Relaxed structures: SrAgO2

In SrAgO2, one O atom in 16 was replaced by B, N or S. All runs used one cell of 32 atoms, in which the atoms and the lattice relaxed.

SrAgO2 (P4/mmm), relaxed in PBEsol:
{"group": "P4/mmm", "cell": {"a": 4.167, "c": 3.342}, "sites": [["Ag", "1a", 0, 0, 0], ["O", "2f", 0, 0.5, 0], ["Sr", "1d", 0.5, 0.5, 0.5]]}

N substituting for O in SrAgO2 (P4/mmm), 1 in 16, relaxed in PBEsol:
{"group": "Immm", "cell": {"a": 8.294, "b": 8.36, "c": 13.421}, "sites": [["Ag", "4e", 0.245, 0, 0], ["Ag", "4f", 0.2496, 0, 0.5], ["Ag", "8m", 0.2495, 0, 0.2495], ["N", "2a", 0, 0, 0], ["O", "2b", 0, 0.5, 0.5], ["O", "2c", 0, 0, 0.5], ["O", "2d", 0, 0.5, 0], ["O", "4i", 0, 0, 0.2529], ["O", "4j", 0, 0.5, 0.2508], ["O", "8k", 0.25, 0.25, 0.25], ["O", "8n", 0.248, 0.2494, 0.5], ["Sr", "8l", 0, 0.251, 0.3754], ["Sr", "8l", 0, 0.2525, 0.126]]}

N substituting for O in SrAgO2 (P4/mmm), 1 in 16, relaxed in r2SCAN:
{"group": "Immm", "cell": {"a": 8.363, "b": 8.41, "c": 13.509}, "sites": [["Ag", "4e", 0.2453, 0.5, 0.5], ["Ag", "4f", 0.2495, 0.5, 0], ["Ag", "8m", 0.2495, 0.5, 0.25], ["N", "2b", 0, 0.5, 0.5], ["O", "2a", 0, 0, 0], ["O", "2c", 0, 0, 0.5], ["O", "2d", 0, 0.5, 0], ["O", "4i", 0, 0, 0.2489], ["O", "4j", 0, 0.5, 0.2463], ["O", "8k", 0.25, 0.25, 0.25], ["O", "8n", 0.2482, 0.2504, 0], ["Sr", "8l", 0, 0.2483, 0.374], ["Sr", "8l", 0, 0.2485, 0.1246]]}

S substituting for O in SrAgO2 (P4/mmm), 1 in 16, relaxed in PBEsol:
{"group": "Imm2", "cell": {"a": 8.469, "b": 13.593, "c": 8.398}, "sites": [["Ag", "4c", 0.2356, 0.5, 0.7486], ["Ag", "4c", 0.2475, 0.5, 0.248], ["Ag", "8e", 0.2478, 0.245, 0.2522], ["O", "2a", 0, 0, 0.7408], ["O", "2b", 0, 0.5, 0.2607], ["O", "2b", 0, 0.5, 0.7236], ["O", "4c", 0.2246, 0.5, 0.0009], ["O", "4c", 0.2428, 0, 0.9952], ["O", "4d", 0, 0.2538, 0.7585], ["O", "4d", 0, 0.2557, 0.2445], ["O", "8e", 0.2429, 0.2511, 0.5022], ["S", "2a", 0, 0, 0.2637], ["Sr", "4d", 0, 0.1287, 0.9858], ["Sr", "4d", 0, 0.134, 0.5232], ["Sr", "4d", 0, 0.3741, 0.0059], ["Sr", "4d", 0, 0.3759, 0.4937]]}
